Relaxed structures: NaHS

Films of NaHS were cut with (001), (010), (100) or (110) faces. Each has the bulk's composition, and bare surfaces. Indices refer to the conventional cell of the ordered crystal (P21/m). The in-plane lattice was held at the bulk's, and all atoms relaxed.

The (001) surface of NaHS (P21/m), 11.6 Å film, relaxed in r2SCAN (VASP):
12
Lattice="3.8991 0 0 0 4.4341 0 0 0 21.8857" pbc="T T F"
Na 1.115 1.109 6.537
S 3.132 3.326 6.499
H 2.214 3.326 7.48
H 2.731 1.109 8.634
S 1.693 1.109 9.488
Na 3.732 3.326 9.559
Na 2.159 1.109 12.327
S 0.299 3.326 12.398
H 3.16 3.326 13.252
H 3.677 1.109 14.406
Na 0.877 3.326 15.349
S 2.759 1.109 15.387

The (001) surface of NaHS (P21/m), 11.6 Å film, relaxed in PBEsol (GPAW):
12
Lattice="3.807 0 0 0 4.4915 0 0 0 21.8857" pbc="T T F"
Na 1.064 1.123 6.564
S 3.046 3.369 6.558
H 2.063 3.369 7.503
H 2.735 1.123 8.669
S 1.639 1.123 9.484
Na 3.64 3.369 9.579
Na 2.111 1.123 12.307
S 0.305 3.369 12.402
H 3.017 3.369 13.217
H 3.689 1.123 14.382
S 2.706 1.123 15.328
Na 0.881 3.369 15.322

The (001) surface of NaHS (P21/m), 11.6 Å film, relaxed in LDA (VASP):
12
Lattice="3.6897 0 0 0 4.4472 0 0 0 21.8857" pbc="T T F"
Na 1.129 1.112 6.656
S 3.053 3.335 6.676
H 1.989 3.335 7.529
H 2.768 1.112 8.764
S 1.621 1.112 9.506
Na 3.552 3.335 9.605
Na 2.022 1.112 12.281
S 0.263 3.335 12.38
H 2.807 3.335 13.122
H 3.586 1.112 14.357
S 2.521 1.112 15.21
Na 0.756 3.335 15.23

The (010) surface of NaHS (P21/m), 9.0 Å film, relaxed in r2SCAN (VASP):
12
Lattice="5.9282 -0.0149 0 -0.6508 3.8444 0 0 0 19.7489" pbc="T T F"
H 3.954 1.584 6.022
S 4.017 2.835 6.512
Na 0.992 2.854 6.743
Na 4.398 0.928 8.692
S 1.337 0.895 8.811
H 2.074 2.019 8.833
H 3.204 1.811 10.916
S 3.941 2.934 10.938
Na 0.88 2.901 11.056
Na 4.286 0.975 13.006
S 1.261 0.994 13.237
H 1.323 2.246 13.727

The (010) surface of NaHS (P21/m), 9.0 Å film, relaxed in PBEsol (GPAW):
12
Lattice="5.8569 -0.0002 0 -0.6336 3.7539 0 0 0 19.7489" pbc="T T F"
H 4.007 1.504 5.941
S 4.014 2.78 6.431
Na 1.044 2.81 6.688
Na 4.368 0.921 8.64
S 1.36 0.878 8.813
H 2.015 2.074 8.891
H 3.208 1.68 10.858
S 3.863 2.876 10.935
Na 0.855 2.832 11.109
Na 4.179 0.943 13.061
S 1.209 0.974 13.318
H 1.216 2.25 13.808

The (010) surface of NaHS (P21/m), 9.0 Å film, relaxed in LDA (VASP):
12
Lattice="5.7296 0.0545 0 -0.5845 3.6432 0 0 0 19.7489" pbc="T T F"
H 3.954 1.471 6.01
S 3.936 2.758 6.475
Na 1.038 2.754 6.716
Na 4.278 0.939 8.653
S 1.344 0.877 8.83
H 1.946 2.1 8.909
H 3.199 1.597 10.84
S 3.801 2.821 10.918
Na 0.867 2.759 11.096
Na 4.107 0.944 13.033
S 1.209 0.94 13.274
H 1.191 2.227 13.739

The (100) surface of NaHS (P21/m), 11.3 Å film, relaxed in r2SCAN (VASP):
18
Lattice="4.4341 0 0 0 5.9282 0 0 0 22.5104" pbc="T T F"
S 3.326 4.51 6.448
Na 3.326 1.485 6.669
H 1.109 2.74 7.316
H 3.326 4.182 7.753
Na 1.109 5.002 8.266
S 1.109 1.915 8.383
S 3.326 5.227 10.249
Na 3.326 2.167 10.315
H 1.109 3.268 11.081
H 3.326 4.584 11.43
Na 1.109 5.685 12.195
S 1.109 2.624 12.262
S 3.326 0.009 14.128
Na 3.326 2.85 14.244
H 1.109 3.67 14.758
H 3.326 5.112 15.195
Na 1.109 0.439 15.842
S 1.109 3.342 16.062

The (100) surface of NaHS (P21/m), 11.3 Å film, relaxed in PBEsol (GPAW):
18
Lattice="4.4915 0 0 0 5.8569 0 0 0 22.5104" pbc="T T F"
S 3.369 4.405 6.568
Na 3.369 1.424 6.774
H 1.123 2.713 7.348
H 3.369 4.125 7.905
Na 1.123 4.926 8.343
S 1.123 1.891 8.443
Na 3.369 2.143 10.311
S 3.369 5.144 10.264
H 1.123 3.195 11.011
H 3.369 4.562 11.5
S 1.123 2.614 12.246
Na 1.123 5.615 12.2
S 3.369 0.009 14.067
Na 3.369 2.832 14.168
H 1.123 3.633 14.605
H 3.369 5.045 15.163
Na 1.123 0.477 15.736
S 1.123 3.352 15.943

The (100) surface of NaHS (P21/m), 11.3 Å film, relaxed in LDA (VASP):
18
Lattice="4.4472 0 0 0 5.7297 0 0 0 22.5104" pbc="T T F"
S 3.335 4.337 6.693
Na 3.335 1.427 6.893
H 1.112 2.701 7.424
H 3.335 4.071 8.032
Na 1.112 4.849 8.419
S 1.112 1.889 8.526
Na 3.335 2.112 10.347
S 3.335 5.039 10.291
H 1.112 3.076 10.958
H 3.335 4.513 11.552
S 1.112 2.55 12.219
Na 1.112 5.477 12.163
S 3.335 5.7 13.985
Na 3.335 2.74 14.091
H 1.112 3.518 14.478
H 3.335 4.888 15.086
Na 1.112 0.432 15.617
S 1.112 3.252 15.817

The (110) surface of NaHS (P21/m), 8.7 Å film, relaxed in r2SCAN (VASP):
18
Lattice="5.9282 -0.0096 0 -0.6508 5.8678 0 0 0 20.612" pbc="T T F"
H 1.735 3.786 6.227
S 4.516 0.343 7.32
S 1.25 3.277 7.37
Na 1.449 0.368 7.452
Na 4.283 3.223 7.476
H 3.235 5.489 8.261
H 2.611 1.512 9.418
Na 5.009 0.725 10.312
S 1.957 0.77 10.328
Na 1.553 3.745 10.3
S 4.605 3.7 10.284
H 3.951 2.958 11.194
H 2.676 4.849 12.351
Na 2.279 1.247 13.136
S 5.312 1.193 13.242
Na 5.113 4.102 13.16
S 2.046 4.127 13.292
H 4.827 0.683 14.385

The (110) surface of NaHS (P21/m), 8.7 Å film, relaxed in PBEsol (GPAW):
18
Lattice="5.8569 -0.0001 0 -0.6336 5.8537 0 0 0 20.612" pbc="T T F"
H 1.754 3.666 6.252
S 4.466 0.189 7.327
S 1.274 3.117 7.398
Na 1.467 0.216 7.45
Na 4.259 3.067 7.493
H 3.308 5.358 8.384
H 2.524 1.534 9.349
Na 4.965 0.736 10.334
S 1.964 0.767 10.33
Na 1.525 3.734 10.278
S 4.527 3.703 10.282
H 3.966 2.936 11.263
H 2.548 4.966 12.228
Na 2.231 1.403 13.119
S 5.217 1.353 13.214
Na 5.024 4.254 13.162
S 2.025 4.281 13.285
H 4.737 0.804 14.36

The (110) surface of NaHS (P21/m), 8.7 Å film, relaxed in LDA (VASP):
18
Lattice="5.7297 0.0347 0 -0.5854 5.7514 0 0 0 20.612" pbc="T T F"
H 1.82 3.63 6.373
S 4.398 0.161 7.392
Na 1.473 0.181 7.513
S 1.312 3.037 7.482
Na 4.229 2.996 7.555
H 3.328 5.232 8.468
H 2.431 1.555 9.329
S 1.932 0.769 10.329
Na 4.86 0.75 10.334
Na 1.516 3.683 10.278
S 4.444 3.665 10.283
H 3.944 2.878 11.282
H 2.463 4.953 12.144
Na 2.147 1.438 13.057
S 5.064 1.397 13.13
Na 4.902 4.253 13.099
S 1.978 4.273 13.22
H 4.555 0.804 14.239
